Hexagonal MnCuPb from first principles

This crystal was derived from MnCoPb (P63/mmc; itself made from MnCoGe by substitution) by replacing Co by Cu.

How was it computed?
GPAW relaxed the cell in PBE, with GPAW's PBE PAW data sets, plane waves to 650 eV, Gaussian smearing of 0.1 eV. A copy was also relaxed with the machine-learned potential MACE-MPA-0 and AM05 (VASP).

Computing times, on virtual CPUs of a shared server
Method | k-points | One run
PBE (GPAW) | 9×9×6 | 1.9 min on 8 CPUs
AM05 (VASP) | 9×9×6 | not given
MACE-MPA-0 | n/a | under 1 s on 1 CPU
One run is the wall time to compute the 6-atom cell from scratch, at fixed geometry with those k-points, plus any analysis of its bands, orbitals and charges, which differs between methods.

A machine-learned potential finds that this structure, once disturbed, distorts and gains at least 37 meV per atom. The density of states is a broadened average over interpolated bands, and can be 20% or more from the value at the Fermi level itself. The formation energy's elemental references include antiferromagnetic fcc Mn. The spins were started parallel, and another order may lie lower.

Where are the atoms?
The crystal is hexagonal (P63/mmc). Its primitive cell in extended XYZ format, in Å:
6
Lattice="4.6115 0 0 -2.3057 3.9936 0 0 0 5.8124" pbc="T T T"
Mn 0 0 0
Mn 0 0 2.906
Cu 0 2.662 4.359
Cu 2.306 1.331 1.453
Pb 2.306 1.331 4.359
Pb 0 2.662 1.453

What is known of its stability?
At 0 K, MACE-MPA-0 finds it unstable against strain. In PBE it is unstable against its elements.

What does the calculation predict?
Method | Formation energy (eV/atom) | Spin moment per atom (μB) | Volume per atom (Å³) | Density of states at E_F (states/eV per atom)
PBE | 0.361 | 1.22 | 17.84 | 0.48
MACE-MPA-0 | 0.313 | n/a | 17.97 | n/a
AM05 | 0.398 | 1.18 | 16.77 | 0.47

It has no band gap in PBE.